Crystal record: KScPb2O6 (Amm2)

KScPb2O6 was modelled from KScSn2O6 (Cm; itself made from BaTiO3 by substitution) by replacing Sn by Pb.

The geometry is from PBEsol (Quantum ESPRESSO, 80 Ry cutoff) under symmetry constraints. Values from the machine-learned potential MACE-MPA-0 follow a separate relaxation.

Computing times, on virtual CPUs of a shared server
Method | k-points | One run
PBEsol (Quantum ESPRESSO) | 8×8×4 | 4.2 min on 8 CPUs
r2SCAN (VASP) | 8×8×4 | not given
MACE-MPA-0 | n/a | under 1 s on 1 CPU
One run is the wall time to compute the 10-atom cell from scratch, at fixed geometry with those k-points, plus any analysis of its bands, orbitals and charges, which differs between methods.

A machine-learned potential finds that this structure, once disturbed, distorts and gains at least 126 meV per atom. The density of states is a broadened average over interpolated bands, and can be 20% or more from the value at the Fermi level itself. The orbitals' densities at the program's own Fermi level add up to more than the PBEsol density of states. Two such values in three are over 10% too low, and some by half.

The crystal is orthorhombic (Amm2). Its primitive cell in fractional coordinates:
a, b, c = 4.259, 4.259, 8.458 Å; α, β, γ = 90°, 90°, 87.56°
O 0.0133 0.5762 0.296
O 0.5762 0.0133 0.296
O 0.5522 0.5522 0.4971
O 0.0133 0.5762 0.6982
O 0.5762 0.0133 0.6982
O 0.4766 0.4766 0.9971
K 0.9787 0.9787 0.9971
Sc 0.8709 0.8709 0.4971
Pb 0.5002 0.5002 0.2467
Pb 0.5002 0.5002 0.7475

Formation energy (eV/atom): PBEsol gives −1.451, MACE-MPA-0 gives −1.588
Volume per atom (Å³): PBEsol gives 15.33, MACE-MPA-0 gives 15.82
Density of states at E_F (states/eV per atom): PBEsol gives 0.07

It has no band gap in PBEsol, and the states at the Fermi level are mainly O p.

At 0 K, MACE-MPA-0 finds it unstable, with imaginary vibration at the zone centre (down to 59i cm⁻¹).